Relaxed structures: TiTa2Nb2N5

One point defect at a time was put into TiTa2Nb2N5: N vacancy (next to 1 Nb, 4 Ta and 1 Ti); N vacancy (next to 2 Ta and 4 Ti); Ta vacancy. The perfect cell has 50 atoms. Its lattice was held, and the atoms relaxed.

A neutral N vacancy (next to 1 Nb, 4 Ta and 1 Ti) in TiTa2Nb2N5 (I4/mmm), 50-atom cell, relaxed in PBEsol:
{"group": "I4", "cell": {"a": 6.861, "c": 21.833}, "sites": [["N", "2a", 0, 0, 0.1955], ["N", "2a", 0, 0, 0.4002], ["N", "2a", 0, 0, 0.6045], ["N", "2a", 0, 0, 0.8082], ["N", "8c", 0.0909, 0.6979, 0.4957], ["N", "8c", 0.0943, 0.6946, 0.1015], ["N", "8c", 0.0979, 0.6987, 0.3061], ["N", "8c", 0.0981, 0.6977, 0.6966], ["N", "8c", 0.0989, 0.6987, 0.8989], ["Nb", "2a", 0, 0, 0.093], ["Nb", "2a", 0, 0, 0.706], ["Nb", "8c", 0.1024, 0.7026, 0.2052], ["Nb", "8c", 0.1067, 0.7077, 0.594], ["Ta", "2a", 0, 0, 0.2988], ["Ta", "2a", 0, 0, 0.5015], ["Ta", "8c", 0.0942, 0.7167, 0.9985], ["Ta", "8c", 0.1004, 0.704, 0.7993], ["Ti", "2a", 0, 0, 0.906], ["Ti", "8c", 0.1032, 0.7003, 0.4024]]}

A neutral N vacancy (next to 2 Ta and 4 Ti) in TiTa2Nb2N5 (I4/mmm), 50-atom cell, relaxed in PBEsol:
{"group": "I4/m", "cell": {"a": 6.861, "c": 21.833}, "sites": [["N", "4e", 0, 0, 0.2014], ["N", "4e", 0, 0, 0.4062], ["N", "8h", 0.1045, 0.6979, 0.5], ["N", "16i", 0.0999, 0.7013, 0.296], ["N", "16i", 0.1015, 0.7025, 0.0934], ["Nb", "4e", 0, 0, 0.307], ["Nb", "16i", 0.0983, 0.6992, 0.194], ["Ta", "4e", 0, 0, 0.1014], ["Ta", "16i", 0.0992, 0.6973, 0.3988], ["Ti", "2b", 0, 0, 0.5], ["Ti", "8h", 0.1058, 0.6886, 0]]}

A neutral Ta vacancy in TiTa2Nb2N5 (I4/mmm), 50-atom cell, relaxed in PBEsol:
{"group": "I4", "cell": {"a": 6.861, "c": 21.833}, "sites": [["N", "2a", 0, 0, 0.0061], ["N", "2a", 0, 0, 0.1927], ["N", "2a", 0, 0, 0.3938], ["N", "2a", 0, 0, 0.5977], ["N", "2a", 0, 0, 0.8016], ["N", "8c", 0.0929, 0.6967, 0.6961], ["N", "8c", 0.0973, 0.6976, 0.3022], ["N", "8c", 0.0995, 0.6999, 0.8963], ["N", "8c", 0.0996, 0.6995, 0.5074], ["N", "8c", 0.1002, 0.701, 0.0997], ["Nb", "2a", 0, 0, 0.2924], ["Nb", "2a", 0, 0, 0.9046], ["Nb", "8c", 0.0995, 0.7004, 0.4058], ["Nb", "8c", 0.1007, 0.7065, 0.7929], ["Ta", "2a", 0, 0, 0.4978], ["Ta", "8c", 0.1011, 0.7, 0.9988], ["Ta", "8c", 0.1104, 0.7055, 0.1995], ["Ti", "2a", 0, 0, 0.1007], ["Ti", "8c", 0.0931, 0.7134, 0.6044]]}
